Relaxed structures: TiSi2

The outermost plane of Si on both faces of a (010) film of TiSi2 was replaced by Al or Ge. The film has 15 atoms in its cell. They relaxed, at the in-plane lattice that an earlier step gave it.

A (010) film of TiSi2, about 10 Å thick, relaxed in PBE (VASP):
15
Lattice="4.911 -0.0005 0 -2.3485 4.1899 0 0 0 22.7015" pbc="T T F"
Si 1.281 2.095 6.674
Ti 0 0 7.26
Si 2.455 0 7.909
Si -1.174 2.095 8.362
Ti 1.281 2.095 9.34
Si 0 0 9.998
Si 2.455 0 10.596
Ti -1.174 2.095 11.351
Si 1.281 2.095 12.105
Si 0 0 12.704
Ti 2.455 0 13.362
Si -1.174 2.095 14.34
Si 1.281 2.095 14.793
Ti 0 0 15.442
Si 2.455 0 16.027

A (010) film of TiSi2, about 10 Å thick, with Al for the outermost Si, relaxed in PBE (VASP):
15
Lattice="4.911 -0.0005 0 -2.3485 4.1899 0 0 0 22.3517" pbc="T T F"
Al 1.281 2.095 6.349
Ti 0 0 7.109
Si 2.455 0 7.743
Si -1.174 2.095 8.097
Ti 1.281 2.095 9.15
Si 0 0 9.831
Si 2.455 0 10.411
Ti -1.174 2.095 11.176
Si 1.281 2.095 11.941
Si 0 0 12.521
Ti 2.455 0 13.202
Si -1.174 2.095 14.255
Si 1.281 2.095 14.609
Ti 0 0 15.243
Al 2.455 0 16.003

A (010) film of TiSi2, about 10 Å thick, with Ge for the outermost Si, relaxed in PBE (VASP):
15
Lattice="4.911 -0.0005 0 -2.3485 4.1899 0 0 0 22.3517" pbc="T T F"
Ge 1.281 2.095 6.329
Ti 0 0 7.092
Si 2.455 0 7.772
Si -1.174 2.095 8.224
Ti 1.281 2.095 9.137
Si 0 0 9.826
Si 2.455 0 10.437
Ti -1.174 2.095 11.176
Si 1.281 2.095 11.915
Si 0 0 12.526
Ti 2.455 0 13.215
Si -1.174 2.095 14.128
Si 1.281 2.095 14.58
Ti 0 0 15.259
Ge 2.455 0 16.022
